Relaxed structures: YGe3

Films of YGe3 with (110) faces were cut to different thicknesses. Each has the bulk's composition, and bare surfaces. The in-plane lattice was held at the bulk's, and all atoms relaxed.

The (110) surface of YGe3 (Cmcm), 3.9 Å film, relaxed in r2SCAN:
8
Lattice="3.8956 0 0 0 10.7436 0 0 0 16.2733" pbc="T T F"
Ge 2.922 6.897 6.919
Y 0.974 8.989 6.877
Ge 2.922 4.572 7.603
Ge 0.974 1.07 7.856
Ge 2.922 10.443 8.417
Ge 0.974 6.94 8.67
Y 2.922 2.523 9.396
Ge 0.974 4.616 9.354

The (110) surface of YGe3 (Cmcm), 3.9 Å film, relaxed in PBEsol:
8
Lattice="3.8763 0 0 0 10.5459 0 0 0 16.2733" pbc="T T F"
Y 0.969 8.842 6.784
Ge 2.907 6.761 6.886
Ge 2.907 4.438 7.632
Ge 0.969 1.092 7.905
Ge 2.907 10.209 8.368
Ge 0.969 6.863 8.641
Ge 0.969 4.54 9.387
Y 2.907 2.458 9.489

The (110) surface of YGe3 (Cmcm), 7.8 Å film, relaxed in r2SCAN:
16
Lattice="3.8956 0 0 0 10.7436 0 0 0 20.1914" pbc="T T F"
Y 0.974 9.055 6.706
Ge 2.922 6.931 6.995
Ge 2.922 4.537 7.517
Ge 0.974 1.136 7.758
Ge 2.922 10.407 8.341
Ge 0.974 7.142 8.801
Ge 0.974 4.71 9.222
Y 2.922 2.492 9.645
Y 0.974 9.79 10.546
Ge 2.922 7.572 10.97
Ge 2.922 5.139 11.391
Ge 0.974 1.874 11.85
Ge 2.922 0.402 12.434
Ge 0.974 7.744 12.675
Ge 0.974 5.351 13.197
Y 2.922 3.226 13.486

The (110) surface of YGe3 (Cmcm), 7.8 Å film, relaxed in PBEsol:
16
Lattice="3.8763 0 0 0 10.5459 0 0 0 20.1914" pbc="T T F"
Y 0.969 8.868 6.664
Ge 2.907 6.761 7.004
Ge 2.907 4.369 7.573
Ge 0.969 1.104 7.773
Ge 2.907 10.127 8.33
Ge 0.969 7.027 8.828
Ge 0.969 4.591 9.328
Y 2.907 2.386 9.674
Y 0.969 9.67 10.517
Ge 2.907 7.465 10.864
Ge 2.907 5.029 11.363
Ge 0.969 1.928 11.861
Ge 2.907 0.406 12.419
Ge 0.969 7.686 12.619
Ge 0.969 5.294 13.187
Y 2.907 3.188 13.527

The (110) surface of YGe3 (Cmcm), 11.8 Å film, relaxed in r2SCAN:
24
Lattice="3.8956 0 0 0 10.7436 0 0 0 24.1096" pbc="T T F"
Y 0.974 8.988 6.679
Ge 2.922 6.854 7.101
Ge 2.922 4.446 7.502
Ge 0.974 1.112 7.698
Ge 2.922 10.378 8.269
Ge 0.974 7.158 8.872
Ge 0.974 4.734 9.303
Y 2.922 2.474 9.63
Y 0.974 9.785 10.459
Ge 2.922 7.557 10.954
Ge 2.922 5.118 11.313
Ge 0.974 1.931 11.859
Ge 2.922 0.376 12.251
Ge 0.974 7.933 12.796
Ge 0.974 5.493 13.156
Y 2.922 3.266 13.651
Y 0.974 10.576 14.479
Ge 2.922 8.317 14.806
Ge 2.922 5.892 15.238
Ge 0.974 2.673 15.841
Ge 2.922 1.195 16.412
Ge 0.974 8.604 16.608
Ge 0.974 6.196 17.008
Y 2.922 4.062 17.43

The (110) surface of YGe3 (Cmcm), 11.8 Å film, relaxed in PBEsol:
24
Lattice="3.8763 0 0 0 10.5459 0 0 0 24.1096" pbc="T T F"
Y 0.969 8.811 6.659
Ge 2.907 6.707 7.118
Ge 2.907 4.295 7.572
Ge 0.969 1.087 7.725
Ge 2.907 10.11 8.286
Ge 0.969 7.033 8.897
Ge 0.969 4.604 9.387
Y 2.907 2.368 9.683
Y 0.969 9.635 10.447
Ge 2.907 7.441 10.914
Ge 2.907 4.993 11.335
Ge 0.969 1.933 11.869
Ge 2.907 0.332 12.24
Ge 0.969 7.817 12.775
Ge 0.969 5.37 13.195
Y 2.907 3.176 13.663
Y 0.969 10.442 14.426
Ge 2.907 8.206 14.723
Ge 2.907 5.777 15.213
Ge 0.969 2.701 15.824
Ge 2.907 1.177 16.385
Ge 0.969 8.515 16.537
Ge 0.969 6.103 16.991
Y 2.907 4 17.451
